Relaxed structures: MoSeTe

In MoSeTe, every Mo atom was replaced by V, Sn or W. Each began in the structure of MoSeTe, and the atoms and the lattice relaxed within its symmetry.

MoSeTe (P-3m1), relaxed in r2SCAN+D3(BJ) (VASP):
{"group": "P-3m1", "cell": {"a": 3.415, "c": 27.151}, "sites": [["Mo", "2d", "1/3", "2/3", 0.1181], ["Mo", "2d", "1/3", "2/3", 0.6321], ["Se", "2d", "1/3", "2/3", 0.8222], ["Se", "2d", "1/3", "2/3", 0.9416], ["Te", "2d", "1/3", "2/3", 0.3], ["Te", "2d", "1/3", "2/3", 0.4357]]}

MoSeTe (P-3m1), relaxed in rev-vdW-DF2 (VASP):
{"group": "P-3m1", "cell": {"a": 3.416, "c": 27.128}, "sites": [["Mo", "2d", "1/3", "2/3", 0.1182], ["Mo", "2d", "1/3", "2/3", 0.632], ["Se", "2d", "1/3", "2/3", 0.8213], ["Se", "2d", "1/3", "2/3", 0.9422], ["Te", "2d", "1/3", "2/3", 0.2994], ["Te", "2d", "1/3", "2/3", 0.4366]]}

VSeTe (P-3m1), spin-polarized, relaxed in r2SCAN+D3(BJ) (VASP):
{"group": "P-3m1", "cell": {"a": 3.47, "c": 26.398}, "sites": [["Se", "2d", "1/3", "2/3", 0.8246], ["Se", "2d", "1/3", "2/3", 0.9415], ["Te", "2d", "1/3", "2/3", 0.2995], ["Te", "2d", "1/3", "2/3", 0.4337], ["V", "2d", "1/3", "2/3", 0.1168], ["V", "2d", "1/3", "2/3", 0.6334]]}

VSeTe (P-3m1), spin-polarized, relaxed in rev-vdW-DF2 (VASP):
{"group": "P-3m1", "cell": {"a": 3.446, "c": 26.119}, "sites": [["Se", "2d", "1/3", "2/3", 0.8233], ["Se", "2d", "1/3", "2/3", 0.9423], ["Te", "2d", "1/3", "2/3", 0.2982], ["Te", "2d", "1/3", "2/3", 0.4353], ["V", "2d", "1/3", "2/3", 0.1171], ["V", "2d", "1/3", "2/3", 0.6333]]}

SnSeTe (P-3m1), unstable to distortion according to a learned potential, relaxed in r2SCAN+D3(BJ) (VASP):
{"group": "P-3m1", "cell": {"a": 3.968, "c": 24.34}, "sites": [["Se", "2d", "1/3", "2/3", 0.8115], ["Se", "2d", "1/3", "2/3", 0.952], ["Sn", "2d", "1/3", "2/3", 0.1172], ["Sn", "2d", "1/3", "2/3", 0.6325], ["Te", "2d", "1/3", "2/3", 0.292], ["Te", "2d", "1/3", "2/3", 0.4532]]}

SnSeTe (P-3m1), unstable to distortion according to a learned potential, relaxed in rev-vdW-DF2 (VASP):
{"group": "P-3m1", "cell": {"a": 4.016, "c": 24.156}, "sites": [["Se", "2d", "1/3", "2/3", 0.8088], ["Se", "2d", "1/3", "2/3", 0.9535], ["Sn", "2d", "1/3", "2/3", 0.1168], ["Sn", "2d", "1/3", "2/3", 0.6338], ["Te", "2d", "1/3", "2/3", 0.2876], ["Te", "2d", "1/3", "2/3", 0.4515]]}

WSeTe (P-3m1), relaxed in r2SCAN+D3(BJ) (VASP):
{"group": "P-3m1", "cell": {"a": 3.411, "c": 27.26}, "sites": [["Se", "2d", "1/3", "2/3", 0.822], ["Se", "2d", "1/3", "2/3", 0.9414], ["Te", "2d", "1/3", "2/3", 0.3003], ["Te", "2d", "1/3", "2/3", 0.4361], ["W", "2d", "1/3", "2/3", 0.1183], ["W", "2d", "1/3", "2/3", 0.6318]]}

WSeTe (P-3m1), relaxed in rev-vdW-DF2 (VASP):
{"group": "P-3m1", "cell": {"a": 3.415, "c": 27.243}, "sites": [["Se", "2d", "1/3", "2/3", 0.8211], ["Se", "2d", "1/3", "2/3", 0.942], ["Te", "2d", "1/3", "2/3", 0.2995], ["Te", "2d", "1/3", "2/3", 0.437], ["W", "2d", "1/3", "2/3", 0.1184], ["W", "2d", "1/3", "2/3", 0.6317]]}

VSeTe (P-3m1), held on the lattice of MoSeTe, spin-polarized, relaxed in r2SCAN+D3(BJ) (VASP):
{"group": "P-3m1", "cell": {"a": 3.415, "c": 27.153}, "sites": [["Se", "2d", "1/3", "2/3", 0.8246], ["Se", "2d", "1/3", "2/3", 0.9397], ["Te", "2d", "1/3", "2/3", 0.3015], ["Te", "2d", "1/3", "2/3", 0.4337], ["V", "2d", "1/3", "2/3", 0.1178], ["V", "2d", "1/3", "2/3", 0.6324]]}

VSeTe (P-3m1), held on the lattice of MoSeTe, spin-polarized, relaxed in rev-vdW-DF2 (VASP):
{"group": "P-3m1", "cell": {"a": 3.416, "c": 27.129}, "sites": [["Se", "2d", "1/3", "2/3", 0.8248], ["Se", "2d", "1/3", "2/3", 0.9407], ["Te", "2d", "1/3", "2/3", 0.2997], ["Te", "2d", "1/3", "2/3", 0.4335], ["V", "2d", "1/3", "2/3", 0.1171], ["V", "2d", "1/3", "2/3", 0.6335]]}
